Crystal record: CrHg6 (Fm-3m)

The starting structure is that of MoZn6 (Fm-3m), with Zn replaced by Hg and Mo replaced by Cr.

The geometry is from PBEsol (VASP, 500 eV cutoff) under symmetry constraints. Values from the machine-learned potential PET-OMat-S follow a separate relaxation.

Computing times, on virtual CPUs of a shared server
Method | k-points | One run
PBEsol (VASP) | 8×8×8 | 3.6 min on 4 CPUs
PET-OMat-S | n/a | under 1 s on 1 CPU
One run is the wall time to compute the 7-atom cell from scratch, at fixed geometry with those k-points, plus any analysis of its bands, orbitals and charges, which differs between methods.

A machine-learned potential finds that this structure, once disturbed, distorts and gains at least 29 meV per atom. The density of states is a broadened average over interpolated bands, and can be 20% or more from the value at the Fermi level itself. The spins were started parallel, and another order may lie lower.

The crystal is cubic (Fm-3m). Its primitive cell in JSON:
{"lattice_angstrom": [[0.0, 4.294, 4.294], [4.294, 0.0, 4.294], [4.294, 4.294, 0.0]], "species": ["Cr", "Hg", "Hg", "Hg", "Hg", "Hg", "Hg"], "fractional": [[0.0, 0.0, 0.0], [0.5, 0.5, 0.0], [0.5, 0.0, 0.5], [0.0, 0.0, 0.5], [0.0, 0.5, 0.0], [0.0, 0.5, 0.5], [0.5, 0.0, 0.0]]}

At 0 K, PET-OMat-S finds a vibration that is very soft or unstable. In PBEsol it is unstable against its elements.

Property | PBEsol | PET-OMat-S
Formation energy (eV/atom) | 0.202 | 0.215
Spin moment per atom (μB) | 0.55 | n/a
Volume per atom (Å³) | 22.62 | 25.44
Bulk modulus (GPa) | n/a | 25
Density of states at E_F (states/eV per atom) | 0.55 | n/a

It has no band gap in PBEsol, and the states at the Fermi level are mainly Cr d, Hg p and Hg s.